Relaxed structures: Ta2GaB

In Ta2GaB, every Ga atom was replaced by Al, Si or Ge. Each began in the structure of Ta2GaB, and the atoms and the lattice relaxed within its symmetry.

Ta2GaB (P63/mmc), relaxed in PBEsol (our DFT code):
{"group": "P6_3/mmc", "cell": {"a": 3.165, "c": 13.491}, "sites": [["B", "2a", 0, 0, 0], ["Ga", "2c", "1/3", "2/3", 0.25], ["Ta", "4f", "1/3", "2/3", 0.5927]]}

Ta2GaB (P63/mmc), relaxed in LDA (GPAW):
{"group": "P6_3/mmc", "cell": {"a": 3.144, "c": 13.382}, "sites": [["B", "2a", 0, 0, 0], ["Ga", "2c", "1/3", "2/3", 0.25], ["Ta", "4f", "1/3", "2/3", 0.5927]]}

Ta2GaB (P63/mmc), relaxed in N12 (VASP):
{"group": "P6_3/mmc", "cell": {"a": 3.17, "c": 13.456}, "sites": [["B", "2a", 0, 0, 0], ["Ga", "2c", "1/3", "2/3", 0.25], ["Ta", "4f", "1/3", "2/3", 0.5929]]}

Ta2GaB (P63/mmc), relaxed in SCAN (VASP):
{"group": "P6_3/mmc", "cell": {"a": 3.165, "c": 13.458}, "sites": [["B", "2a", 0, 0, 0], ["Ga", "2c", "1/3", "2/3", 0.25], ["Ta", "4f", "1/3", "2/3", 0.5926]]}

Ta2GaB (P63/mmc), relaxed in HSE06 (our DFT code):
{"group": "P6_3/mmc", "cell": {"a": 3.177, "c": 13.592}, "sites": [["B", "2a", 0, 0, 0], ["Ga", "2c", "1/3", "2/3", 0.25], ["Ta", "4f", "1/3", "2/3", 0.5918]]}

Ta2GaB (P63/mmc), relaxed in HISS+SOC (our DFT code):
{"group": "P6_3/mmc", "cell": {"a": 3.169, "c": 13.52}, "sites": [["B", "2a", 0, 0, 0], ["Ga", "2c", "1/3", "2/3", 0.25], ["Ta", "4f", "1/3", "2/3", 0.5917]]}

Ta2AlB (P63/mmc), relaxed in PBEsol (our DFT code):
{"group": "P6_3/mmc", "cell": {"a": 3.149, "c": 13.833}, "sites": [["Al", "2c", "1/3", "2/3", 0.25], ["B", "2a", 0, 0, 0], ["Ta", "4f", "1/3", "2/3", 0.5911]]}

Ta2AlB (P63/mmc), relaxed in LDA (GPAW):
{"group": "P6_3/mmc", "cell": {"a": 3.127, "c": 13.722}, "sites": [["Al", "2c", "1/3", "2/3", 0.25], ["B", "2a", 0, 0, 0], ["Ta", "4f", "1/3", "2/3", 0.5912]]}

Ta2AlB (P63/mmc), relaxed in N12 (VASP):
{"group": "P6_3/mmc", "cell": {"a": 3.152, "c": 13.854}, "sites": [["Al", "2c", "1/3", "2/3", 0.25], ["B", "2a", 0, 0, 0], ["Ta", "4f", "1/3", "2/3", 0.5908]]}

Ta2AlB (P63/mmc), relaxed in SCAN (VASP):
{"group": "P6_3/mmc", "cell": {"a": 3.145, "c": 13.816}, "sites": [["Al", "2c", "1/3", "2/3", 0.25], ["B", "2a", 0, 0, 0], ["Ta", "4f", "1/3", "2/3", 0.5911]]}

Ta2AlB (P63/mmc), relaxed in HSE06 (our DFT code):
{"group": "P6_3/mmc", "cell": {"a": 3.158, "c": 13.905}, "sites": [["Al", "2c", "1/3", "2/3", 0.25], ["B", "2a", 0, 0, 0], ["Ta", "4f", "1/3", "2/3", 0.5904]]}

Ta2AlB (P63/mmc), relaxed in HISS+SOC (our DFT code):
{"group": "P6_3/mmc", "cell": {"a": 3.147, "c": 13.88}, "sites": [["Al", "2c", "1/3", "2/3", 0.25], ["B", "2a", 0, 0, 0], ["Ta", "4f", "1/3", "2/3", 0.5902]]}

Ta2SiB (P63/mmc), relaxed in PBEsol (our DFT code):
{"group": "P6_3/mmc", "cell": {"a": 3.221, "c": 12.512}, "sites": [["B", "2a", 0, 0, 0], ["Si", "2c", "1/3", "2/3", 0.25], ["Ta", "4f", "1/3", "2/3", 0.6001]]}

Ta2SiB (P63/mmc), relaxed in LDA (GPAW):
{"group": "P6_3/mmc", "cell": {"a": 3.2, "c": 12.431}, "sites": [["B", "2a", 0, 0, 0], ["Si", "2c", "1/3", "2/3", 0.25], ["Ta", "4f", "1/3", "2/3", 0.5999]]}

Ta2SiB (P63/mmc), relaxed in N12 (VASP):
{"group": "P6_3/mmc", "cell": {"a": 3.223, "c": 12.42}, "sites": [["B", "2a", 0, 0, 0], ["Si", "2c", "1/3", "2/3", 0.25], ["Ta", "4f", "1/3", "2/3", 0.6011]]}

Ta2SiB (P63/mmc), relaxed in SCAN (VASP):
{"group": "P6_3/mmc", "cell": {"a": 3.226, "c": 12.461}, "sites": [["B", "2a", 0, 0, 0], ["Si", "2c", "1/3", "2/3", 0.25], ["Ta", "4f", "1/3", "2/3", 0.6003]]}

Ta2SiB (P63/mmc), relaxed in HSE06 (our DFT code):
{"group": "P6_3/mmc", "cell": {"a": 3.249, "c": 12.424}, "sites": [["B", "2a", 0, 0, 0], ["Si", "2c", "1/3", "2/3", 0.25], ["Ta", "4f", "1/3", "2/3", 0.6004]]}

Ta2SiB (P63/mmc), relaxed in HISS+SOC (our DFT code):
{"group": "P6_3/mmc", "cell": {"a": 3.21, "c": 12.577}, "sites": [["B", "2a", 0, 0, 0], ["Si", "2c", "1/3", "2/3", 0.25], ["Ta", "4f", "1/3", "2/3", 0.5997]]}

Ta2GeB (P63/mmc), relaxed in PBEsol (our DFT code):
{"group": "P6_3/mmc", "cell": {"a": 3.254, "c": 12.612}, "sites": [["B", "2a", 0, 0, 0], ["Ge", "2c", "1/3", "2/3", 0.25], ["Ta", "4f", "1/3", "2/3", 0.5972]]}

Ta2GeB (P63/mmc), relaxed in LDA (GPAW):
{"group": "P6_3/mmc", "cell": {"a": 3.229, "c": 12.531}, "sites": [["B", "2a", 0, 0, 0], ["Ge", "2c", "1/3", "2/3", 0.25], ["Ta", "4f", "1/3", "2/3", 0.5971]]}

Ta2GeB (P63/mmc), relaxed in N12 (VASP):
{"group": "P6_3/mmc", "cell": {"a": 3.241, "c": 12.623}, "sites": [["B", "2a", 0, 0, 0], ["Ge", "2c", "1/3", "2/3", 0.25], ["Ta", "4f", "1/3", "2/3", 0.5981]]}

Ta2GeB (P63/mmc), relaxed in SCAN (VASP):
{"group": "P6_3/mmc", "cell": {"a": 3.259, "c": 12.545}, "sites": [["B", "2a", 0, 0, 0], ["Ge", "2c", "1/3", "2/3", 0.25], ["Ta", "4f", "1/3", "2/3", 0.5975]]}

Ta2GeB (P63/mmc), relaxed in HSE06 (our DFT code):
{"group": "P6_3/mmc", "cell": {"a": 3.271, "c": 12.617}, "sites": [["B", "2a", 0, 0, 0], ["Ge", "2c", "1/3", "2/3", 0.25], ["Ta", "4f", "1/3", "2/3", 0.5971]]}

Ta2GeB (P63/mmc), relaxed in HISS+SOC (our DFT code):
{"group": "P6_3/mmc", "cell": {"a": 3.256, "c": 12.598}, "sites": [["B", "2a", 0, 0, 0], ["Ge", "2c", "1/3", "2/3", 0.25], ["Ta", "4f", "1/3", "2/3", 0.5971]]}

Ta2SiB (P63/mmc), held on the lattice of Ta2GaB, relaxed in r2SCAN (our DFT code):
{"group": "P6_3/mmc", "cell": {"a": 3.183, "c": 13.524}, "sites": [["B", "2a", 0, 0, 0], ["Si", "2c", "1/3", "2/3", 0.25], ["Ta", "4f", "1/3", "2/3", 0.5975]]}

Ta2SiB (P63/mmc), held on the lattice of Ta2GaB, relaxed in PBEsol (our DFT code):
{"group": "P6_3/mmc", "cell": {"a": 3.166, "c": 13.491}, "sites": [["B", "2a", 0, 0, 0], ["Si", "2c", "1/3", "2/3", 0.25], ["Ta", "4f", "1/3", "2/3", 0.5974]]}

Ta2SiB (P63/mmc), held on the lattice of Ta2GaB, relaxed in LDA (GPAW):
{"group": "P6_3/mmc", "cell": {"a": 3.144, "c": 13.382}, "sites": [["B", "2a", 0, 0, 0], ["Si", "2c", "1/3", "2/3", 0.25], ["Ta", "4f", "1/3", "2/3", 0.5973]]}

Ta2SiB (P63/mmc), held on the lattice of Ta2GaB, relaxed in N12 (VASP):
{"group": "P6_3/mmc", "cell": {"a": 3.17, "c": 13.457}, "sites": [["B", "2a", 0, 0, 0], ["Si", "2c", "1/3", "2/3", 0.25], ["Ta", "4f", "1/3", "2/3", 0.5981]]}

Ta2SiB (P63/mmc), held on the lattice of Ta2GaB, relaxed in SCAN (VASP):
{"group": "P6_3/mmc", "cell": {"a": 3.165, "c": 13.457}, "sites": [["B", "2a", 0, 0, 0], ["Si", "2c", "1/3", "2/3", 0.25], ["Ta", "4f", "1/3", "2/3", 0.5973]]}

Ta2SiB (P63/mmc), held on the lattice of Ta2GaB, relaxed in HSE06 (our DFT code):
{"group": "P6_3/mmc", "cell": {"a": 3.177, "c": 13.591}, "sites": [["B", "2a", 0, 0, 0], ["Si", "2c", "1/3", "2/3", 0.25], ["Ta", "4f", "1/3", "2/3", 0.5972]]}

Ta2SiB (P63/mmc), held on the lattice of Ta2GaB, relaxed in HISS+SOC (our DFT code):
{"group": "P6_3/mmc", "cell": {"a": 3.169, "c": 13.519}, "sites": [["B", "2a", 0, 0, 0], ["Si", "2c", "1/3", "2/3", 0.25], ["Ta", "4f", "1/3", "2/3", 0.5971]]}
